Relaxed structures: BiInO3

Films of BiInO3 with (100) faces were cut to different thicknesses. Each has the bulk's composition, and bare surfaces. The in-plane lattice was held at the bulk's, and all atoms relaxed.

BiInO3 (Pnma), relaxed in PBE (GPAW):
{"group": "Pnma", "cell": {"a": 6.09, "b": 8.202, "c": 5.666}, "sites": [["Bi", "4c", 0.0421, 0.75, 0.9885], ["In", "4b", 0, 0, 0.5], ["O", "4c", 0.0485, 0.25, 0.6333], ["O", "8d", 0.1842, 0.0584, 0.1714]]}

The (100) surface of BiInO3 (Pnma), 6.1 Å film, relaxed in PBE (GPAW):
20
Lattice="8.2024 0 0 0 5.6659 0 0 0 18.2937" pbc="T T F"
O 0.252 1.026 6.682
O 3.849 1.026 6.682
Bi 6.152 0.105 7.079
O 2.051 3.592 7.274
Bi 2.051 0.086 7.658
In 0.111 2.745 7.876
In 3.991 2.745 7.876
O 6.152 2.02 7.99
O 4.7 4.659 8.507
O 7.604 4.659 8.507
O 0.599 1.826 9.787
O 3.503 1.826 9.787
O 2.051 4.852 10.304
In 4.212 5.578 10.418
In 8.092 5.578 10.418
Bi 6.152 2.919 10.636
O 6.152 0.759 11.02
Bi 2.051 2.937 11.215
O 4.354 3.859 11.612
O 7.95 3.859 11.612

The (100) surface of BiInO3 (Pnma), 9.1 Å film, relaxed in PBE (GPAW):
30
Lattice="8.2024 0 0 0 5.6659 0 0 0 21.3418" pbc="T T F"
O 0.268 0.948 6.688
O 3.833 0.948 6.688
Bi 6.152 0.024 7.191
O 2.051 3.605 7.199
Bi 2.051 0.066 7.729
In 0.119 2.751 7.744
In 3.982 2.751 7.744
O 6.152 2.063 7.83
O 4.687 4.605 8.65
O 7.616 4.605 8.65
O 0.483 1.855 9.668
O 3.619 1.855 9.668
Bi 6.152 2.906 10.296
O 2.051 4.918 10.365
In 0 0 10.671
In 4.101 0 10.671
O 6.152 0.748 10.977
Bi 2.051 2.76 11.046
O 4.584 3.81 11.674
O 7.72 3.81 11.674
O 0.586 1.061 12.692
O 3.515 1.061 12.692
O 2.051 3.602 13.512
In 4.221 2.915 13.598
In 8.083 2.915 13.598
Bi 6.152 5.6 13.613
O 6.152 2.061 14.143
Bi 2.051 5.642 14.15
O 4.369 4.718 14.654
O 7.934 4.718 14.654

The (100) surface of BiInO3 (Pnma), 12.2 Å film, relaxed in PBE (GPAW):
40
Lattice="8.2024 0 0 0 5.6659 0 0 0 24.3899" pbc="T T F"
O 0.257 0.98 6.683
O 3.844 0.98 6.683
Bi 6.152 0.069 7.2
O 2.051 3.625 7.184
Bi 2.051 0.088 7.69
In 0.114 2.775 7.768
In 3.987 2.775 7.768
O 6.152 2.097 7.856
O 4.68 4.635 8.653
O 7.624 4.635 8.653
O 0.472 1.888 9.681
O 3.629 1.888 9.681
O 2.051 4.881 10.324
Bi 6.152 2.912 10.41
In 0.018 5.638 10.604
In 4.084 5.638 10.604
O 6.152 0.722 10.891
Bi 2.051 2.76 11.072
O 4.596 3.836 11.808
O 7.707 3.836 11.808
O 0.495 1.003 12.582
O 3.606 1.003 12.582
Bi 6.152 5.592 13.318
O 2.051 3.555 13.499
In 4.119 2.805 13.786
In 8.185 2.805 13.786
Bi 2.051 0.079 13.979
O 6.152 2.048 14.066
O 4.573 4.721 14.709
O 7.73 4.721 14.709
O 0.579 1.802 15.737
O 3.522 1.802 15.737
O 2.051 4.93 16.533
In 4.216 5.608 16.622
In 8.088 5.608 16.622
Bi 6.152 2.921 16.7
O 6.152 0.792 17.205
Bi 2.051 2.902 17.19
O 4.358 3.813 17.707
O 7.945 3.813 17.707
